Relaxed structures: V3Pt

In V3Pt, one Pt atom in 8 was replaced by Fe, Co or Cu. All runs used one cell of 32 atoms, in which the atoms and the lattice relaxed.

Fe substituting for Pt in V3Pt (Pm-3n), 1 in 8, relaxed in r2SCAN:
{"group": "Im-3", "cell": {"a": 9.528}, "sites": [["Fe", "2a", 0, 0, 0], ["Pt", "6b", 0, 0, 0.5], ["Pt", "8c", 0.25, 0.25, 0.25], ["V", "24g", 0, 0.1228, 0.2435], ["V", "24g", 0, 0.375, 0.25]]}

Fe substituting for Pt in V3Pt (Pm-3n), 1 in 8, relaxed in PBEsol:
{"group": "Im-3", "cell": {"a": 9.47}, "sites": [["Fe", "2a", 0, 0, 0], ["Pt", "6b", 0, 0, 0.5], ["Pt", "8c", 0.25, 0.25, 0.25], ["V", "24g", 0, 0.1227, 0.2436], ["V", "24g", 0, 0.375, 0.2501]]}

Co substituting for Pt in V3Pt (Pm-3n), 1 in 8, relaxed in r2SCAN:
{"group": "Im-3", "cell": {"a": 9.529}, "sites": [["Co", "2a", 0, 0, 0], ["Pt", "6b", 0, 0, 0.5], ["Pt", "8c", 0.25, 0.25, 0.25], ["V", "24g", 0, 0.1229, 0.2443], ["V", "24g", 0, 0.3751, 0.25]]}

Co substituting for Pt in V3Pt (Pm-3n), 1 in 8, relaxed in PBEsol:
{"group": "Im-3", "cell": {"a": 9.471}, "sites": [["Co", "2a", 0, 0, 0], ["Pt", "6b", 0, 0, 0.5], ["Pt", "8c", 0.25, 0.25, 0.25], ["V", "24g", 0, 0.1228, 0.2443], ["V", "24g", 0, 0.3751, 0.2501]]}

Cu substituting for Pt in V3Pt (Pm-3n), 1 in 8, relaxed in r2SCAN:
{"group": "Im-3", "cell": {"a": 9.543}, "sites": [["Cu", "2a", 0, 0, 0], ["Pt", "6b", 0, 0, 0.5], ["Pt", "8c", 0.25, 0.25, 0.25], ["V", "24g", 0, 0.1252, 0.2461], ["V", "24g", 0, 0.3759, 0.251]]}

Cu substituting for Pt in V3Pt (Pm-3n), 1 in 8, relaxed in PBEsol:
{"group": "Im-3", "cell": {"a": 9.485}, "sites": [["Cu", "2a", 0, 0, 0], ["Pt", "6b", 0, 0, 0.5], ["Pt", "8c", 0.25, 0.25, 0.25], ["V", "24g", 0, 0.1251, 0.2464], ["V", "24g", 0, 0.3754, 0.2509]]}
